Relaxed structures: Ba3In2Sn3

In Ba3In2Sn3, one Sn atom in 12 (9-fold site) was replaced by Al or Bi. All runs used one cell of 32 atoms, in which the atoms and the lattice relaxed.

Ba3In2Sn3 (P21/m), relaxed in r2SCAN:
{"group": "P2_1/m", "cell": {"a": 5.024, "b": 16.904, "c": 7.071, "beta": 110.79}, "sites": [["Ba", "2e", 0.3433, 0.25, 0.6863], ["Ba", "4f", 0.0683, 0.1062, 0.136], ["In", "4f", 0.2385, 0.5978, 0.4774], ["Sn", "2e", 0.3621, 0.75, 0.7253], ["Sn", "4f", 0.3684, 0.0472, 0.7368]]}

Ba3In2Sn3 (P21/m), relaxed in PBEsol:
{"group": "P2_1/m", "cell": {"a": 4.994, "b": 16.642, "c": 6.872, "beta": 111.26}, "sites": [["Ba", "2e", 0.1531, 0.75, 0.3064], ["Ba", "4f", 0.4309, 0.607, 0.8626], ["In", "4f", 0.2648, 0.0985, 0.5294], ["Sn", "2e", 0.1374, 0.25, 0.2739], ["Sn", "4f", 0.1274, 0.5453, 0.2546]]}

Al substituting for Sn (9-fold site) in Ba3In2Sn3 (P21/m), 1 in 12, relaxed in r2SCAN:
32
Lattice="2.4961 6.6353 0 -7.4856 6.6343 0 -4.9909 -0.0005 16.9013" pbc="T T T"
Sn 0.007 1.772 0.788
Sn -2.499 8.394 0.789
In -2.497 3.181 1.644
Ba -5.002 5.741 1.796
Ba 0.015 5.727 1.78
In -4.985 9.83 1.766
Sn -2.491 4.806 4.225
Ba -7.505 8.677 4.225
Ba -2.47 8.676 4.225
Al -4.989 11.367 4.225
Ba -5.002 5.741 6.655
Ba 0.015 5.727 6.671
In -4.985 9.83 6.685
In -2.497 3.181 6.806
Sn -7.479 8.406 7.662
Sn -2.499 8.394 7.662
Sn -7.483 4.85 9.218
Sn -2.5 4.91 9.25
In -4.985 3.46 10.107
In -7.494 10.103 10.111
Ba -9.979 7.532 10.238
Ba -4.996 7.546 10.22
Sn -4.992 1.827 12.675
Ba -7.488 4.565 12.666
Ba -2.497 4.565 12.686
Sn -7.487 8.462 12.677
Ba -9.987 7.546 15.132
Ba -4.988 7.532 15.114
In -4.999 3.469 15.241
In -7.48 10.095 15.244
Sn -7.491 4.91 16.102
Sn -9.978 11.485 16.134

Al substituting for Sn (9-fold site) in Ba3In2Sn3 (P21/m), 1 in 12, relaxed in PBEsol:
32
Lattice="2.4788 6.4209 0 -7.444 6.4238 0 -4.9614 0.0015 16.6414" pbc="T T T"
Sn 0.009 1.659 0.745
Sn -2.494 8.068 0.745
In -2.484 3.032 1.632
In -4.962 9.469 1.74
Ba 0.012 5.542 1.77
Ba -4.974 5.554 1.784
Sn -2.479 4.662 4.16
Ba -7.464 8.354 4.16
Ba -2.462 8.357 4.16
Al -4.968 11.011 4.16
Ba -4.974 5.554 6.537
Ba 0.012 5.542 6.55
In -4.962 9.469 6.581
In -2.484 3.032 6.689
Sn -7.435 8.083 7.575
Sn -2.494 8.068 7.576
Sn -7.439 4.753 9.048
Sn -2.485 4.809 9.072
In -4.955 3.397 9.966
In -7.452 9.827 9.97
Ba -9.921 7.299 10.095
Ba -4.971 7.308 10.082
Sn -4.962 1.759 12.478
Ba -7.443 4.467 12.473
Ba -2.482 4.466 12.489
Sn -7.444 8.181 12.484
Ba -9.932 7.31 14.88
Ba -4.959 7.297 14.867
In -4.969 3.405 14.992
In -7.438 9.819 14.996
Sn -7.447 4.811 15.89
Sn -9.922 11.176 15.914

Bi substituting for Sn (9-fold site) in Ba3In2Sn3 (P21/m), 1 in 12, relaxed in r2SCAN:
32
Lattice="2.5152 6.6079 0 -7.5472 6.6085 0 -5.0312 0.0003 16.9361" pbc="T T T"
Sn -0.011 1.721 0.801
Sn -2.505 8.333 0.794
In -5.03 9.725 1.555
In -2.516 3.144 1.653
Ba -5.016 5.728 1.783
Ba -0.013 5.719 1.781
Sn -2.52 4.792 4.234
Ba -7.51 8.714 4.234
Ba -2.55 8.659 4.234
Bi -5.025 11.519 4.234
Ba -5.016 5.728 6.685
Ba -0.013 5.719 6.687
In -2.516 3.144 6.815
In -5.03 9.725 6.913
Sn -7.558 8.329 7.667
Sn -2.505 8.333 7.674
Sn -7.551 4.891 9.293
Sn -2.513 4.866 9.268
In -5.033 3.455 10.118
In -7.548 10.058 10.115
Ba -10.064 7.5 10.3
Ba -5.033 7.487 10.299
Sn -5.032 1.82 12.702
Ba -7.548 4.53 12.711
Ba -2.517 4.53 12.694
Sn -7.548 8.428 12.702
Ba -10.064 7.487 15.105
Ba -5.032 7.5 15.105
In -5.032 3.45 15.289
In -7.549 10.064 15.286
Sn -7.545 4.867 16.136
Sn -10.067 11.499 16.111

Bi substituting for Sn (9-fold site) in Ba3In2Sn3 (P21/m), 1 in 12, relaxed in PBEsol:
32
Lattice="2.4985 6.4081 0 -7.5034 6.411 0 -5.001 0.0015 16.673" pbc="T T T"
Sn -2.494 8.024 0.749
Sn -0.01 1.612 0.756
In -2.502 3.005 1.637
In -5.002 9.395 1.556
Ba -4.987 5.543 1.768
Ba -0.015 5.533 1.769
Sn -2.508 4.65 4.168
Ba -7.466 8.427 4.168
Ba -2.539 8.36 4.168
Bi -4.993 11.174 4.168
Ba -4.987 5.543 6.569
Ba -0.015 5.533 6.567
In -2.502 3.005 6.7
In -5.002 9.395 6.78
Sn -7.513 8.023 7.58
Sn -2.494 8.024 7.588
Sn -7.507 4.803 9.111
Sn -2.498 4.772 9.096
In -5.006 3.396 9.971
In -7.502 9.799 9.968
Ba -10.007 7.288 10.15
Ba -5.003 7.276 10.15
Sn -5.003 1.763 12.506
Ba -7.503 4.434 12.51
Ba -2.502 4.433 12.499
Sn -7.505 8.173 12.503
Ba -10.004 7.277 14.859
Ba -5.006 7.287 14.86
In -5 3.39 15.042
In -7.508 9.805 15.039
Sn -7.499 4.774 15.914
Sn -10.01 11.212 15.898
